Relaxed structures: MgLaCu

Films of MgLaCu with (10-10) faces were cut to different thicknesses. Each has the bulk's composition, and bare surfaces. Indices refer to the conventional cell of the ordered crystal (P-62m). The in-plane lattice was held at the bulk's, and all atoms relaxed.

MgLaCu (P-62m), relaxed in PBEsol:
{"group": "P-62m", "cell": {"a": 7.564, "c": 4.144}, "sites": [["Cu", "1a", 0, 0, 0], ["Cu", "2d", "1/3", "2/3", 0.5], ["La", "3f", 0, 0.4178, 0], ["Mg", "3g", 0, 0.7646, 0.5]]}

The (10-10) surface of MgLaCu (P-62m), 6.6 Å film, relaxed in r2SCAN:
9
Lattice="4.0379 0 0 0 7.8361 0 0 0 18.5339" pbc="T T F"
La 0 5.7 6.611
Cu 2.019 0.007 7.247
Mg 2.019 2.875 7.601
La 0 0.607 9.267
Cu 0 3.97 9.267
Mg 2.019 5.684 9.267
Mg 2.019 2.875 10.932
Cu 2.019 0.007 11.286
La 0 5.7 11.923

The (10-10) surface of MgLaCu (P-62m), 6.6 Å film, relaxed in PBEsol:
9
Lattice="4.1435 0 0 0 7.5644 0 0 0 18.5339" pbc="T T F"
La 0 5.501 6.693
Cu 2.072 7.55 7.31
Mg 2.072 2.781 7.628
La 0 0.594 9.267
Cu 0 3.85 9.267
Mg 2.072 5.495 9.267
Mg 2.072 2.781 10.906
Cu 2.072 7.55 11.224
La 0 5.501 11.84

The (10-10) surface of MgLaCu (P-62m), 13.2 Å film, relaxed in r2SCAN:
18
Lattice="4.0379 0 0 0 7.8361 0 0 0 25.1481" pbc="T T F"
La 0 5.758 6.5
Cu 2.019 7.827 7.234
Mg 2.019 2.859 7.449
Cu 0 3.935 9.077
Mg 2.019 5.701 9.17
La 0 0.603 9.26
Mg 2.019 3.004 10.718
Cu 2.019 0.004 11.477
La 0 5.573 12
La 0 1.655 13.149
Cu 2.019 3.922 13.671
Mg 2.019 6.922 14.43
La 0 4.521 15.888
Mg 2.019 1.783 15.978
Cu 0 0.017 16.072
Mg 2.019 6.777 17.699
Cu 2.019 3.909 17.914
La 0 1.84 18.649

The (10-10) surface of MgLaCu (P-62m), 13.2 Å film, relaxed in PBEsol:
18
Lattice="4.1435 0 0 0 7.5644 0 0 0 25.1481" pbc="T T F"
La 0 5.57 6.718
Cu 2.072 7.549 7.4
Mg 2.072 2.781 7.582
Cu 0 3.817 9.225
La 0 0.611 9.338
Mg 2.072 5.523 9.304
Mg 2.072 2.874 10.801
Cu 2.072 7.544 11.507
La 0 5.334 12.033
La 0 1.552 13.115
Cu 2.072 3.762 13.641
Mg 2.072 6.657 14.347
Mg 2.072 1.741 15.844
La 0 4.394 15.81
Cu 0 0.035 15.923
Mg 2.072 6.564 17.566
Cu 2.072 3.767 17.748
La 0 1.787 18.43

The (10-10) surface of MgLaCu (P-62m), 19.8 Å film, relaxed in r2SCAN:
27
Lattice="4.0379 0 0 0 7.8361 0 0 0 31.7624" pbc="T T F"
La 0 5.746 6.428
Cu 2.019 7.809 7.162
Mg 2.019 2.833 7.368
Cu 0 3.925 8.981
Mg 2.019 5.693 9.096
La 0 0.583 9.187
Mg 2.019 2.992 10.611
Cu 2.019 7.833 11.418
La 0 5.546 11.934
La 0 1.696 13.031
Cu 2.019 3.941 13.643
Mg 2.019 6.957 14.295
Cu 0 0.028 15.881
Mg 2.019 1.844 15.881
La 0 4.563 15.881
Mg 2.019 6.957 17.468
Cu 2.019 3.941 18.12
La 0 1.696 18.731
La 0 5.546 19.829
Cu 2.019 7.833 20.344
Mg 2.019 2.992 21.151
La 0 0.583 22.576
Mg 2.019 5.693 22.667
Cu 0 3.925 22.782
Mg 2.019 2.833 24.395
Cu 2.019 7.809 24.6
La 0 5.746 25.335

The (10-10) surface of MgLaCu (P-62m), 19.8 Å film, relaxed in PBEsol:
27
Lattice="4.1435 0 0 0 7.5644 0 0 0 31.7624" pbc="T T F"
La 0 5.58 6.748
Cu 2.072 7.545 7.434
Mg 2.072 2.765 7.612
Cu 0 3.812 9.237
Mg 2.072 5.52 9.333
La 0 0.591 9.379
Mg 2.072 2.869 10.818
Cu 2.072 7.553 11.548
La 0 5.327 12.065
La 0 1.599 13.137
Cu 2.072 3.783 13.708
Mg 2.072 6.684 14.329
Cu 0 0.007 15.881
Mg 2.072 1.785 15.881
La 0 4.416 15.881
Mg 2.072 6.684 17.434
Cu 2.072 3.783 18.055
La 0 1.599 18.625
La 0 5.327 19.697
Cu 2.072 7.553 20.215
Mg 2.072 2.869 20.945
La 0 0.591 22.384
Mg 2.072 5.52 22.429
Cu 0 3.812 22.525
Mg 2.072 2.765 24.151
Cu 2.072 7.545 24.328
La 0 5.58 25.014
